Relaxed structures: Hf2SnSSe5

In Hf2SnSSe5, every Hf atom was replaced by Ti, Ge or Zr. Each began in the structure of Hf2SnSSe5, and the atoms and the lattice relaxed within its symmetry.

Hf2SnSSe5 (Cm), relaxed in rev-vdW-DF2 (VASP):
{"group": "Cm", "cell": {"a": 6.555, "b": 11.255, "c": 6.142, "beta": 90.48}, "sites": [["Hf", "4b", 0.1636, 0.163, 0.9873], ["S", "2a", 0.0061, 0, 0.7634], ["Se", "2a", 0.3215, 0, 0.2595], ["Se", "4b", 0.3414, 0.3261, 0.2569], ["Se", "4b", 0.4983, 0.1674, 0.7373], ["Sn", "2a", 0.1659, 0.5, 0.0141]]}

Hf2SnSSe5 (Cm), relaxed in SCAN+rVV10 (VASP):
{"group": "Cm", "cell": {"a": 6.527, "b": 11.223, "c": 6.244, "beta": 90.45}, "sites": [["Hf", "4b", 0.163, 0.1632, 0.9869], ["S", "2a", 0.004, 0, 0.7706], ["Se", "2a", 0.3237, 0, 0.2509], ["Se", "4b", 0.34, 0.3273, 0.2486], ["Se", "4b", 0.4999, 0.1661, 0.7463], ["Sn", "2a", 0.1665, 0.5, 0.015]]}

Ti2SnSSe5 (Cm), relaxed in rev-vdW-DF2 (VASP):
{"group": "Cm", "cell": {"a": 6.384, "b": 10.887, "c": 5.927, "beta": 90.2}, "sites": [["S", "2a", 0.0202, 0, 0.2403], ["Se", "2a", 0.3076, 0, 0.7348], ["Se", "4b", 0.3439, 0.3198, 0.7422], ["Se", "4b", 0.494, 0.1751, 0.2638], ["Sn", "2a", 0.1666, 0.5, 0.9905], ["Ti", "4b", 0.1649, 0.1599, 0.0112]]}

Ti2SnSSe5 (Cm), relaxed in SCAN+rVV10 (VASP):
{"group": "Cm", "cell": {"a": 6.364, "b": 10.889, "c": 6.075, "beta": 90.19}, "sites": [["S", "2a", 0.0146, 0, 0.7676], ["Se", "2a", 0.3131, 0, 0.2539], ["Se", "4b", 0.3442, 0.322, 0.2483], ["Se", "4b", 0.4966, 0.1719, 0.747], ["Sn", "2a", 0.1665, 0.5, 0.013], ["Ti", "4b", 0.1622, 0.1602, 0.9874]]}

Ge2SnSSe5 (Cm), relaxed in rev-vdW-DF2 (VASP):
{"group": "Cm", "cell": {"a": 6.379, "b": 11.019, "c": 6.065, "beta": 90.8}, "sites": [["Ge", "4b", 0.1641, 0.1632, 0.002], ["S", "2a", 0.0196, 0, 0.2334], ["Se", "2a", 0.3165, 0, 0.7461], ["Se", "4b", 0.3385, 0.326, 0.7477], ["Se", "4b", 0.4942, 0.1747, 0.2585], ["Sn", "2a", 0.1705, 0.5, 0.0043]]}

Ge2SnSSe5 (Cm), relaxed in SCAN+rVV10 (VASP):
{"group": "Cm", "cell": {"a": 6.326, "b": 10.945, "c": 6.198, "beta": 90.51}, "sites": [["Ge", "4b", 0.1638, 0.1631, 0.0005], ["S", "2a", 0.019, 0, 0.2253], ["Se", "2a", 0.319, 0, 0.7551], ["Se", "4b", 0.3394, 0.3265, 0.7568], ["Se", "4b", 0.493, 0.1751, 0.2492], ["Sn", "2a", 0.1695, 0.5, 0.0067]]}

Zr2SnSSe5 (Cm), relaxed in rev-vdW-DF2 (VASP):
{"group": "Cm", "cell": {"a": 6.593, "b": 11.33, "c": 6.12, "beta": 90.56}, "sites": [["S", "2a", 0.0019, 0, 0.7614], ["Se", "2a", 0.3223, 0, 0.2614], ["Se", "4b", 0.3416, 0.3263, 0.2597], ["Se", "4b", 0.4998, 0.1655, 0.7352], ["Sn", "2a", 0.1662, 0.5, 0.0187], ["Zr", "4b", 0.1634, 0.1633, 0.9844]]}

Zr2SnSSe5 (Cm), relaxed in SCAN+rVV10 (VASP):
{"group": "Cm", "cell": {"a": 6.585, "b": 11.339, "c": 6.24, "beta": 90.45}, "sites": [["S", "2a", 0.5, 0.5, 0.7696], ["Se", "2a", 0.327, 0, 0.2528], ["Se", "4b", 0.0017, 0.3356, 0.7442], ["Se", "4b", 0.338, 0.3291, 0.2508], ["Sn", "2a", 0.1665, 0.5, 0.0142], ["Zr", "4b", 0.1635, 0.1635, 0.9867]]}

Ge2SnSSe5 (Cm), held on the lattice of Hf2SnSSe5, relaxed in r2SCAN+D3(BJ) (VASP):
{"group": "Cm", "cell": {"a": 6.53, "b": 11.238, "c": 6.224, "beta": 90.38}, "sites": [["Ge", "4b", 0.1636, 0.1631, 0.9982], ["S", "2a", 0.0154, 0, 0.7804], ["Se", "2a", 0.3203, 0, 0.2384], ["Se", "4b", 0.3423, 0.326, 0.2374], ["Se", "4b", 0.4907, 0.1744, 0.757], ["Sn", "2a", 0.171, 0.5, 0.9962]]}

Ge2SnSSe5 (Cm), held on the lattice of Hf2SnSSe5, relaxed in rev-vdW-DF2 (VASP):
{"group": "Cm", "cell": {"a": 6.561, "b": 11.262, "c": 6.122, "beta": 90.46}, "sites": [["Ge", "4b", 0.1633, 0.1629, 0.9981], ["S", "2a", 0.0155, 0, 0.7719], ["Se", "2a", 0.3205, 0, 0.2481], ["Se", "4b", 0.3425, 0.3261, 0.2468], ["Se", "4b", 0.4906, 0.1745, 0.7471], ["Sn", "2a", 0.1712, 0.5, 0.9959]]}

Ge2SnSSe5 (Cm), held on the lattice of Hf2SnSSe5, relaxed in SCAN+rVV10 (VASP):
{"group": "Cm", "cell": {"a": 6.527, "b": 11.227, "c": 6.244, "beta": 90.48}, "sites": [["Ge", "4b", 0.1637, 0.1633, 0.9993], ["S", "2a", 0.0148, 0, 0.7798], ["Se", "2a", 0.3219, 0, 0.2389], ["Se", "4b", 0.3427, 0.3266, 0.2379], ["Se", "4b", 0.4902, 0.1747, 0.7565], ["Sn", "2a", 0.1703, 0.5, 0.9939]]}
